Crystal record: Hg5S4Te (I-4)

This crystal was derived from Zn5S4Te (I-4; itself made from ZnS by substitution) by replacing Zn by Mg, then replacing Mg by Hg.

The geometry is from r2SCAN (VASP, 500 eV cutoff) under symmetry constraints. Single-point runs followed with the hybrid HSE06 (VASP). Values from PBEsol (VASP) and the machine-learned potential MACE-MPA-0 follow a separate relaxation.

Computing times, on virtual CPUs of a shared AMD EPYC server
Method | k-points | One run
r2SCAN (VASP) | 7×7×7 | 4.3 min on 16 CPUs
PBEsol (VASP) | 7×7×7 | 2.4 min on 6 CPUs
TPSS (VASP) | 7×7×7 | 9.3 min on 8 CPUs
TASK (VASP) | 7×7×7 | 4.1 min on 4 CPUs
HSE06 (VASP) | 6×6×6 | 56 min on 16 CPUs
MACE-MPA-0 | n/a | under 1 s on 1 CPU
One run is the wall time to compute the 10-atom cell from scratch, at fixed geometry with those k-points, plus any analysis of its bands, orbitals and charges, which differs between methods. HSE06 (VASP) takes its exact exchange from every second k-point along each axis.

Spin-orbit coupling is left out of the properties listed below, though the crystal holds Hg and Te. The formation energy's elemental references include the S8 molecule. Optical values are for the mean permittivity over polarisations, from direct transitions, broadened by 0.1 eV or more, and lack excitons, local fields and phonons. They have a k-mesh of their own (10×10×10), which can leave them a few per cent off. In tests on known crystals, the index and extinction at 193 nm were typically 0.1 off, and at times 0.6.

The crystal is tetragonal (I-4). Its primitive cell in POSCAR format:
Hg5S4Te
1.0
-4.7827 4.7827 3.0386
4.7827 -4.7827 3.0386
4.7827 4.7827 -3.0386
S Hg Te
4 5 1
Direct
0.6459 0.5526 0.7083
0.8443 0.9376 0.2917
0.4474 0.1557 0.0933
0.0624 0.3541 0.9067
0.764 0.5807 0.4024
0.4193 0.8216 0.1832
0 0 0
0.6384 0.236 0.8168
0.1784 0.3616 0.5976
0.25 0.75 0.5

Property | r2SCAN | HSE06 | PBEsol | MACE-MPA-0
Band gap (eV) | 0.00 | 0.23 | 0.00 | n/a
Formation energy (eV/atom) | −0.184 | n/a | −0.159 | −0.133
Volume per atom (Å³) | 27.80 | n/a | 27.10 | 29.00
Reflectance at 589 nm (%) | 30.4 | n/a | 35.6 | n/a
Refractive index at 589 nm | 3.24 | n/a | 3.39 | n/a
Extinction coefficient at 193 nm | 1.36 | n/a | 1.72 | n/a

It has no band gap in r2SCAN. TASK in the program VASP disagrees on the extinction coefficient at 193 nm, giving 0.81.

At 0 K, MACE-MPA-0 finds no imaginary vibration in a supercell of 80 atoms.